Relaxed structures: CaGe2O5

In CaGe2O5, one Ge atom in 8 (6-fold site) was replaced by Cr, Ni or Se. All runs used one cell of 32 atoms, in which the atoms and the lattice relaxed.

Cr substituting for Ge (6-fold site) in CaGe2O5 (Pbam), 1 in 8, spin-polarized, relaxed in HSE06:
32
Lattice="0 0 5.7275 7.3582 0.0057 0 0.0065 8.2659 0" pbc="T T T"
Ca 4.689 1.37 0.009
Ca 1.023 2.756 0.007
O 4.83 3.68 0.011
O 2.535 4.592 0.011
Ca 6.342 5.515 0.007
Ca 2.676 6.901 0.009
Cr 0 0 1.334
Ge 3.682 4.136 1.422
O 6.58 1.701 1.525
O 2.917 2.422 1.504
O 4.448 5.849 1.504
O 0.784 6.571 1.525
O 3.679 0.003 1.685
O 0.003 4.133 1.685
O 1.163 0.621 2.857
Ge 2.871 1.201 2.875
Ge 6.552 2.945 2.877
O 4.837 3.55 2.872
O 2.527 4.722 2.872
Ge 0.813 5.326 2.877
Ge 4.493 7.07 2.875
O 6.202 7.651 2.857
O 3.679 0.003 4.063
O 0.003 4.133 4.062
Ge 0 0 4.234
O 6.579 1.721 4.226
O 2.921 2.425 4.244
O 4.444 5.847 4.244
O 0.786 6.551 4.226
Ge 3.682 4.136 4.325
O 1.13 0.45 5.679
O 6.235 7.821 5.679

Cr substituting for Ge (6-fold site) in CaGe2O5 (Pbam), 1 in 8, spin-polarized, relaxed in PBEsol:
32
Lattice="0 0 5.7381 7.3294 0.0029 0 0.0032 8.288 0" pbc="T T T"
Ca 4.661 1.375 0.012
Ca 1.001 2.753 0.01
O 4.832 3.685 0.009
O 2.5 4.606 0.009
Ca 6.331 5.538 0.01
Ca 2.672 6.915 0.012
Cr 0 0 1.353
Ge 3.666 4.145 1.419
O 6.537 1.71 1.501
O 2.888 2.422 1.485
O 4.445 5.869 1.485
O 0.795 6.581 1.501
O 3.665 0.001 1.676
O 0.002 4.144 1.67
O 1.143 0.63 2.855
Ge 2.864 1.21 2.88
Ge 6.531 2.942 2.879
O 4.807 3.544 2.876
O 2.526 4.747 2.876
Ge 0.802 5.348 2.879
Ge 4.469 7.08 2.88
O 6.189 7.661 2.855
O 3.665 0.001 4.082
O 0.002 4.144 4.079
Ge 0 0 4.256
O 6.536 1.726 4.253
O 2.89 2.424 4.272
Ge 3.666 4.145 4.336
O 4.443 5.866 4.272
O 0.797 6.565 4.253
O 1.144 0.453 5.7
O 6.188 7.838 5.7

Cr substituting for Ge (6-fold site) in CaGe2O5 (Pbam), 1 in 8, spin-polarized, relaxed in r2SCAN:
32
Lattice="0 0 5.7332 7.3267 0.0055 0 0.0062 8.2908 0" pbc="T T T"
Ca 4.656 1.377 0.011
Ca 1.004 2.759 0.01
O 4.821 3.692 0.012
O 2.512 4.605 0.012
Ca 6.329 5.537 0.01
Ca 2.677 6.919 0.011
Cr 0 0 1.333
Ge 3.666 4.148 1.424
O 6.536 1.712 1.522
O 2.898 2.429 1.5
O 4.435 5.868 1.5
O 0.797 6.585 1.522
O 3.663 0.003 1.683
O 0.003 4.145 1.681
O 1.156 0.628 2.858
Ge 2.864 1.209 2.879
Ge 6.526 2.952 2.881
O 4.814 3.562 2.876
O 2.519 4.735 2.876
Ge 0.807 5.344 2.881
Ge 4.469 7.087 2.879
O 6.177 7.669 2.858
O 3.663 0.003 4.072
O 0.003 4.145 4.072
Ge 0 0 4.236
O 6.54 1.726 4.235
O 0.793 6.57 4.235
O 2.902 2.431 4.256
Ge 3.666 4.148 4.332
O 4.431 5.865 4.256
O 1.14 0.453 5.677
O 6.193 7.843 5.677

Ni substituting for Ge (6-fold site) in CaGe2O5 (Pbam), 1 in 8, relaxed in HSE06:
32
Lattice="0 0 5.6919 7.3264 -0.0066 0 -0.0074 8.265 0" pbc="T T T"
O 1.109 0.443 0.035
Ca 4.682 1.369 0.014
Ca 0.989 2.751 0.012
Ca 6.33 5.508 0.012
Ca 2.637 6.89 0.014
O 6.21 7.816 0.035
Ni 0 0 1.423
O 6.585 1.717 1.447
Ge 3.66 4.129 1.403
O 0.734 6.542 1.447
O 2.892 2.414 1.481
O 4.427 5.844 1.481
O 3.663 -0.003 1.662
O -0.004 4.133 1.656
O 1.141 0.583 2.85
Ge 2.855 1.195 2.841
Ge 6.532 2.916 2.845
O 4.812 3.53 2.841
O 2.507 4.729 2.841
Ge 0.787 5.342 2.845
Ge 4.464 7.063 2.841
O 6.178 7.675 2.85
O 3.663 -0.003 4.034
O -0.004 4.133 4.025
O 6.554 1.706 4.204
O 2.884 2.412 4.206
O 4.435 5.846 4.206
O 0.765 6.553 4.204
Ge 0 0 4.268
Ge 3.66 4.129 4.286
O 4.804 3.672 5.69
O 2.515 4.586 5.69

Ni substituting for Ge (6-fold site) in CaGe2O5 (Pbam), 1 in 8, relaxed in PBEsol:
32
Lattice="0 0 5.7129 7.2997 -0.0078 0 -0.0087 8.2876 0" pbc="T T T"
O 1.128 0.449 0.032
Ca 4.653 1.374 0.014
Ca 0.971 2.752 0.013
Ca 6.32 5.528 0.013
Ca 2.638 6.906 0.014
O 6.163 7.83 0.032
Ni 0 0 1.431
O 6.549 1.727 1.435
Ge 3.646 4.14 1.404
O 0.742 6.553 1.435
O 2.867 2.416 1.465
O 4.424 5.864 1.465
O -0.004 4.144 1.648
O 3.65 -0.004 1.655
Ge 2.85 1.206 2.848
Ge 4.441 7.074 2.848
O 1.123 0.601 2.856
Ge 6.516 2.914 2.858
O 4.785 3.527 2.852
O 2.506 4.753 2.852
Ge 0.775 5.366 2.858
O 6.168 7.679 2.856
O 3.65 -0.004 4.059
O -0.004 4.144 4.052
O 6.51 1.715 4.242
O 2.857 2.412 4.24
O 4.434 5.868 4.24
O 0.781 6.565 4.242
Ge 0 0 4.293
Ge 3.646 4.14 4.304
O 4.808 3.677 5.711
O 2.483 4.603 5.711

Ni substituting for Ge (6-fold site) in CaGe2O5 (Pbam), 1 in 8, relaxed in r2SCAN:
32
Lattice="0 0 5.7024 7.2969 -0.0066 0 -0.0074 8.2886 0" pbc="T T T"
O 1.122 0.447 0.024
Ca 4.65 1.375 0.013
Ca 0.973 2.755 0.012
Ca 6.317 5.527 0.012
Ca 2.639 6.908 0.013
O 6.168 7.835 0.024
Ni 0 0 1.425
O 6.546 1.729 1.446
Ge 3.645 4.141 1.405
O 0.744 6.553 1.446
O 2.874 2.421 1.478
O 4.415 5.861 1.478
O 3.648 -0.003 1.661
O -0.004 4.144 1.656
Ge 2.849 1.203 2.845
O 4.79 3.541 2.849
O 2.499 4.741 2.849
Ge 4.441 7.079 2.845
O 1.135 0.591 2.856
Ge 6.509 2.922 2.854
Ge 0.781 5.36 2.854
O 6.155 7.691 2.856
O 3.648 -0.003 4.045
O -0.004 4.144 4.039
O 6.516 1.712 4.217
O 2.866 2.417 4.219
O 4.423 5.865 4.219
O 0.773 6.57 4.217
Ge 0 0 4.278
Ge 3.645 4.141 4.296
O 4.797 3.683 5.701
O 2.493 4.599 5.701

Se substituting for Ge (6-fold site) in CaGe2O5 (Pbam), 1 in 8, relaxed in HSE06:
32
Lattice="0 0 5.7525 7.4836 0.0442 0 0.0501 8.3137 0" pbc="T T T"
Ca 4.756 1.436 0.019
O 4.923 3.75 0.034
O 2.611 4.607 0.034
Ca 2.778 6.922 0.019
Se 0 0 1.243
O 6.654 1.877 1.38
O 0.88 6.481 1.38
O 3.032 2.448 1.542
Ge 3.767 4.179 1.455
O 4.501 5.91 1.542
O 3.742 0.022 1.745
O 0.025 4.157 1.686
Ge 6.665 3.005 2.845
Ge 0.869 5.353 2.845
Ge 2.981 1.248 2.943
O 4.951 3.635 2.9
O 2.583 4.723 2.9
Ge 4.553 7.11 2.943
O 1.262 0.828 3.03
O 6.271 7.53 3.03
Ge 0 0 4.121
O 3.742 0.022 4.137
O 0.025 4.157 4.059
O 6.63 1.716 4.155
O 0.904 6.642 4.155
O 3.073 2.466 4.311
O 4.46 5.892 4.311
Ge 3.767 4.179 4.371
O 1.109 0.464 5.71
Ca 1.086 2.825 5.742
Ca 6.448 5.533 5.742
O 6.425 7.894 5.71

Se substituting for Ge (6-fold site) in CaGe2O5 (Pbam), 1 in 8, relaxed in PBEsol:
32
Lattice="0 0 5.7704 7.4329 0.0314 0 0.0354 8.3399 0" pbc="T T T"
Ca 4.71 1.433 0.016
O 4.906 3.748 0.029
O 2.562 4.623 0.029
Ca 2.758 6.939 0.016
Se 0 0 1.28
O 6.583 1.873 1.391
O 0.885 6.498 1.391
O 2.984 2.446 1.519
Ge 3.734 4.186 1.451
O 4.484 5.926 1.519
O 3.716 0.016 1.726
O 0.018 4.17 1.688
Ge 2.96 1.252 2.94
Ge 6.621 2.995 2.869
O 4.899 3.626 2.91
O 2.569 4.745 2.91
Ge 0.847 5.376 2.869
Ge 4.508 7.119 2.94
O 1.222 0.82 2.997
O 6.247 7.551 2.997
O 3.716 0.016 4.145
O 0.018 4.17 4.094
Ge 0 0 4.18
O 6.574 1.721 4.208
O 0.894 6.65 4.208
O 3.017 2.459 4.336
O 4.451 5.913 4.336
Ge 3.734 4.186 4.383
O 1.139 0.472 5.707
O 6.329 7.899 5.707
Ca 1.05 2.82 5.767
Ca 6.418 5.551 5.767

Se substituting for Ge (6-fold site) in CaGe2O5 (Pbam), 1 in 8, relaxed in r2SCAN:
32
Lattice="0 0 5.7629 7.4421 0.038 0 0.0428 8.3378 0" pbc="T T T"
Ca 4.717 1.436 0.018
O 4.904 3.756 0.032
O 2.58 4.62 0.032
Ca 2.768 6.939 0.018
Se 0 0 1.25
O 6.598 1.884 1.388
O 0.887 6.491 1.388
O 3.001 2.452 1.536
Ge 3.742 4.188 1.454
O 4.484 5.924 1.536
O 3.721 0.019 1.738
O 0.021 4.169 1.692
Ge 2.967 1.253 2.943
Ge 6.628 3.006 2.86
O 4.916 3.641 2.906
O 2.569 4.735 2.906
Ge 0.857 5.37 2.86
Ge 4.518 7.123 2.943
O 1.245 0.827 3.025
O 6.24 7.548 3.025
Ge 0 0 4.142
O 3.721 0.019 4.141
O 0.021 4.169 4.079
O 6.583 1.719 4.177
O 0.902 6.657 4.177
O 3.04 2.468 4.321
O 4.445 5.907 4.321
Ge 3.742 4.188 4.378
O 1.122 0.467 5.705
O 6.363 7.909 5.705
Ca 1.059 2.825 5.756
Ca 6.426 5.551 5.756
